Relaxed structures: Ge5Si3C2

Films of Ge5Si3C2 with (010) faces were cut to different thicknesses. Each has the bulk's composition, and bare surfaces. Indices refer to the conventional cell of the ordered crystal (Cm). The in-plane lattice was held at the bulk's, and all atoms relaxed.

The (010) surface of Ge5Si3C2 (Cm), 3.7 Å film, relaxed in PBE (GPAW):
20
Lattice="10.9826 0.0001 0 -2.6646 8.7244 0 0 0 14.8297" pbc="T T F"
Si 0.675 7.373 5.639
Ge 5.058 2.524 5.837
Ge -0.754 3.863 5.988
Ge 3.298 0.897 6.647
Ge 1.409 3.376 7.029
Si -0.678 6.077 7.038
Si 4.557 4.511 7.157
Ge 2.312 6.611 7.2
C 2.775 4.736 7.322
C 1.64 1.474 7.371
C 9.598 0.374 7.507
C 5.799 5.836 7.459
Ge 9.135 2.249 7.629
Si 0.398 0.149 7.673
Si 6.146 1.715 7.792
Ge 5.568 7.738 7.801
Ge 7.457 5.259 8.182
Ge 3.405 8.225 8.841
Ge -1.766 6.886 8.992
Si 7.498 3.011 9.191

The (010) surface of Ge5Si3C2 (Cm), 5.5 Å film, relaxed in PBE (GPAW):
30
Lattice="10.9826 0.0001 0 -2.6646 8.7244 0 0 0 16.6593" pbc="T T F"
Ge 4.767 2.547 5.879
Ge 0.302 3.6 5.931
Si 1.368 7.539 6.049
Si -0.223 5.907 6.625
Ge 5.46 7.862 6.788
Ge 3.059 0.957 6.866
Ge 9.299 2.353 6.913
Si 4.163 4.61 7.015
C 9.588 0.454 7.564
C 5.453 5.901 7.567
Si 0.29 0.103 8.33
C 1.703 1.332 8.33
Si 5.194 1.951 8.33
Si 7.435 2.855 8.33
Ge 1.207 3.334 8.33
C 2.816 4.678 8.33
Ge 7.179 5.187 8.33
Ge 1.819 6.442 8.33
Ge -1.805 6.554 8.33
Ge 3.472 8.43 8.33
C 9.588 0.454 9.095
C 5.453 5.901 9.092
Si 4.163 4.61 9.644
Ge 9.299 2.353 9.747
Ge 3.059 0.957 9.793
Ge 5.46 7.862 9.871
Si -0.223 5.907 10.035
Si 1.368 7.539 10.61
Ge 0.302 3.6 10.728
Ge 4.767 2.547 10.78

The (010) surface of Ge5Si3C2 (Cm), 7.3 Å film, relaxed in PBE (GPAW):
40
Lattice="10.9826 0.0001 0 -2.6646 8.7244 0 0 0 18.489" pbc="T T F"
Ge 4.44 2.612 5.667
Ge 0.412 3.754 6.086
Si 1.326 7.537 6.164
Ge 5.675 7.801 6.731
Ge 9.466 2.258 6.777
C 9.804 0.369 6.919
Ge 2.976 0.971 6.912
Si -0.222 5.977 6.909
Si 4.207 4.68 7.014
C 5.575 5.891 6.952
Si 5.468 1.753 7.838
Si 7.509 2.905 8.015
Ge 3.81 8.298 8.22
Si 0.02 0.234 8.344
Ge 6.877 5.271 8.3
C 1.672 1.315 8.438
Ge 1.423 3.382 8.39
Ge -2.025 6.634 8.388
C 3.063 4.722 8.514
Ge 2.052 6.519 8.488
C 9.887 0.36 9.975
Ge 8.875 2.157 10.001
Ge 4.799 2.272 10.101
Si 4.179 4.596 10.145
C 5.831 5.678 10.051
Ge 5.582 7.744 10.099
Ge 2.718 0.909 10.189
Ge -0.349 3.936 10.269
Si 0.685 7.267 10.474
Si -1.355 6.115 10.651
Si 0.048 0.317 11.475
C 1.416 1.529 11.537
Si 6.602 1.615 11.58
C 2.981 4.731 11.57
Ge 7.135 5.333 11.577
Ge 2.643 6.62 11.712
Ge 1.516 3.438 11.758
Si 8.149 3.175 12.325
Ge 4.571 8.117 12.403
Ge 8.599 6.974 12.821
